Relaxed structures: MgSnZn2O4

In MgSnZn2O4, every Mg atom was replaced by Ca, Cu or Cd. Each began in the structure of MgSnZn2O4, and the atoms and the lattice relaxed within its symmetry.

CdSnZn2O4 (Imm2), unstable to distortion according to a learned potential, relaxed in rev-vdW-DF2 (VASP):
{"group": "Imm2", "cell": {"a": 5.647, "b": 5.69, "c": 8.037}, "sites": [["Cd", "2a", 0, 0, 0.3624], ["O", "8e", 0.2478, 0.2401, 0.7479], ["Sn", "2b", 0, 0.5, 0.1245], ["Zn", "2a", 0, 0, 0.8021], ["Zn", "2b", 0, 0.5, 0.7193]]}

CdSnZn2O4 (Imm2), held on the lattice of MgSnZn2O4, relaxed in rev-vdW-DF2 (VASP):
{"group": "Imm2", "cell": {"a": 5.595, "b": 5.596, "c": 8.443}, "sites": [["Cd", "2a", 0, 0, 0.3644], ["O", "8e", 0.2412, 0.2492, 0.7479], ["Sn", "2b", 0, 0.5, 0.6274], ["Zn", "2a", 0, 0, 0.8026], ["Zn", "2b", 0, 0.5, 0.2142]]}
